Relaxed structures: V2CrIr9

In V2CrIr9, every Cr atom was replaced by Mn, Fe, Mo or Ta. Each began in the structure of V2CrIr9, and the atoms and the lattice relaxed within its symmetry.

V2MnIr9 (P4/mmm), spin-polarized, not the ground state, relaxed in PBEsol:
{"group": "P4/mmm", "cell": {"a": 3.79, "c": 11.379}, "sites": [["Ir", "1c", 0.5, 0.5, 0], ["Ir", "2e", 0, 0.5, 0.5], ["Ir", "2h", 0.5, 0.5, 0.3337], ["Ir", "4i", 0, 0.5, 0.1685], ["Mn", "1a", 0, 0, 0], ["V", "2g", 0, 0, 0.3306]]}

V2MnIr9 (P4/mmm), spin-polarized, not the ground state, relaxed in HSE06:
{"group": "P4/mmm", "cell": {"a": 3.805, "c": 11.409}, "sites": [["Ir", "1c", 0.5, 0.5, 0], ["Ir", "2e", 0, 0.5, 0.5], ["Ir", "2h", 0.5, 0.5, 0.3356], ["Ir", "4i", 0, 0.5, 0.1735], ["Mn", "1a", 0, 0, 0], ["V", "2g", 0, 0, 0.3289]]}

V2FeIr9 (P4/mmm), spin-polarized, not the ground state, relaxed in HSE06:
{"group": "P4/mmm", "cell": {"a": 3.798, "c": 11.392}, "sites": [["Fe", "1a", 0, 0, 0], ["Ir", "1c", 0.5, 0.5, 0], ["Ir", "2e", 0, 0.5, 0.5], ["Ir", "2h", 0.5, 0.5, 0.3349], ["Ir", "4i", 0, 0.5, 0.1714], ["V", "2g", 0, 0, 0.3295]]}

V2MoIr9 (P4/mmm), relaxed in PBEsol:
{"group": "P4/mmm", "cell": {"a": 3.813, "c": 11.437}, "sites": [["Ir", "1c", 0.5, 0.5, 0], ["Ir", "2e", 0, 0.5, 0.5], ["Ir", "2h", 0.5, 0.5, 0.334], ["Ir", "4i", 0, 0.5, 0.1686], ["Mo", "1a", 0, 0, 0], ["V", "2g", 0, 0, 0.3367]]}

V2MoIr9 (P4/mmm), relaxed in HSE06:
{"group": "P4/mmm", "cell": {"a": 3.809, "c": 11.425}, "sites": [["Ir", "1c", 0.5, 0.5, 0], ["Ir", "2e", 0, 0.5, 0.5], ["Ir", "2h", 0.5, 0.5, 0.3339], ["Ir", "4i", 0, 0.5, 0.1683], ["Mo", "1a", 0, 0, 0], ["V", "2g", 0, 0, 0.3371]]}

V2TaIr9 (P4/mmm), relaxed in PBEsol:
{"group": "P4/mmm", "cell": {"a": 3.825, "c": 11.474}, "sites": [["Ir", "1c", 0.5, 0.5, 0], ["Ir", "2e", 0, 0.5, 0.5], ["Ir", "2h", 0.5, 0.5, 0.3353], ["Ir", "4i", 0, 0.5, 0.1722], ["Ta", "1a", 0, 0, 0], ["V", "2g", 0, 0, 0.3356]]}

V2TaIr9 (P4/mmm), relaxed in HSE06:
{"group": "P4/mmm", "cell": {"a": 3.823, "c": 11.466}, "sites": [["Ir", "1c", 0.5, 0.5, 0], ["Ir", "2e", 0, 0.5, 0.5], ["Ir", "2h", 0.5, 0.5, 0.3354], ["Ir", "4i", 0, 0.5, 0.1724], ["Ta", "1a", 0, 0, 0], ["V", "2g", 0, 0, 0.3358]]}
